Crystal record: Li4AlGa3O8 (P-3m1)

Li4AlGa3O8 was modelled from Cu4InGa3O8 (P-3m1; itself made from CuGaO2 by substitution) by replacing In by Al, then replacing Cu by Li.

PBE: plane-wave DFT (VASP), gave the structure
MACE-MPA-0: machine-learned potential, relaxed for itself

Computing times, on virtual CPUs of a shared server
Method | k-points | One run
PBE (VASP) | 10×10×1 | 4.2 min on 1 CPU
MACE-MPA-0 | n/a | under 1 s on 1 CPU
One run is the wall time to compute the 16-atom cell from scratch, at fixed geometry with those k-points, plus any analysis of its bands, orbitals and charges, which differs between methods.

A machine-learned potential finds that this structure, once disturbed, distorts and gains at least 151 meV per atom. In PBE, the valence edge lies off the points of symmetry and was only roughly located, which at times puts the hole mass 10% or more off.

Trigonal, P-3m1 (No. 164), with a = 2.998 Å, c = 22.403 Å
O 2d (1/3, 2/3, 0.2012), 2d (2/3, 1/3, 0.4531), 2d (1/3, 2/3, 0.0431), 2d (2/3, 1/3, 0.2951)
Li 2d (2/3, 1/3, 0.3741), 2d (1/3, 2/3, 0.1222)
Ga 2c (0, 0, 0.2481), 1b (0, 0, 1/2)
Al 1a (0, 0, 0)

Al has 6 O at 1.98 Å; Ga has 6 O at 2.03 Å.

At 0 K, MACE-MPA-0 finds it unstable, with imaginary vibration at the zone centre (down to 202i cm⁻¹).

Band gap (eV): PBE gives 2.83
Formation energy (eV/atom): PBE gives −1.972, MACE-MPA-0 gives −2.075
Volume per atom (Å³): PBE gives 10.90, MACE-MPA-0 gives 10.98
Harmonic-mean electron mass (m_e): PBE gives 0.367
Harmonic-mean hole mass (m_e): PBE gives 1.40

In PBE the gap is indirect; the valence edge is mainly O p.